Crystal record: RuRh4Co5 (P4/mmm)

RuRh4Co5 was modelled from RuRh4Al5 (P4/mmm) by replacing Al by Co.

We optimised the atoms and lattice with plane-wave r2SCAN, keeping the symmetry. For comparison we relaxed it with the hybrid HSEsol and PBEsol.

Computing times, on virtual CPUs of a shared Intel Xeon server
Method | k-points | One run
r2SCAN | 10×10×2 | 2.9 min on 2 CPUs
PBEsol | 10×10×2 | 2.4 min on 1 CPU
r2SCAN+rVV10 | 10×10×2 | 1.7 min on 2 CPUs
HSEsol | 10×10×2 | 2.3 min on 12 CPUs
One run is the wall time to compute the 10-atom cell from scratch, at fixed geometry with those k-points, plus any analysis of its bands, orbitals and charges, which differs between methods.

A machine-learned potential finds that this structure, once disturbed, distorts and gains at least 145 meV per atom. r2SCAN tends to overstate a metal's moments. HSEsol tends to make a metal's bands too wide and its moments too large, so a GGA is often nearer to measurement. HSEsol is HSE06's screened hybrid on PBEsol in place of PBE. The density of states is a broadened average over interpolated bands, and can be 20% or more from the value at the Fermi level itself. Bulk RuRh4Co5 was computed with parallel spins. At its relaxed geometry under PBEsol, one antiparallel start ends within 15 meV per magnetic atom, so the true order is left open. That test may not hold for r2SCAN, which finds much larger moments.

Property | r2SCAN | HSEsol | PBEsol
Formation energy (eV/atom) | 0.011 | n/a | 0.243
Spin moment per atom (μB) | 1.74 | 1.76 | 1.22
Volume per atom (Å³) | 12.99 | 12.77 | 12.32
Density of states at E_F (states/eV per atom) | 0.66 | 0.37 | 1.70
Highest phonon at Γ (cm⁻¹) | 246 | n/a | 224

It has no band gap in r2SCAN, and the states at the Fermi level are mainly Co d and Rh d. It has none in HSEsol either. The machine-learned potential SevenNet-0 has no result, as it relaxes the crystal to another structure.

At 0 K, r2SCAN finds no imaginary vibration at the zone centre, though PBEsol finds it unstable against strain.

The crystal is tetragonal, P4/mmm (No. 123), with a = 2.962 Å, c = 14.807 Å. Its sites are Co 1d (1/2, 1/2, 1/2), 2h (1/2, 1/2, 0.0986), 2h (1/2, 1/2, 0.2998); Ru 1a (0, 0, 0); Rh 2g (0, 0, 0.2010), 2g (0, 0, 0.4000).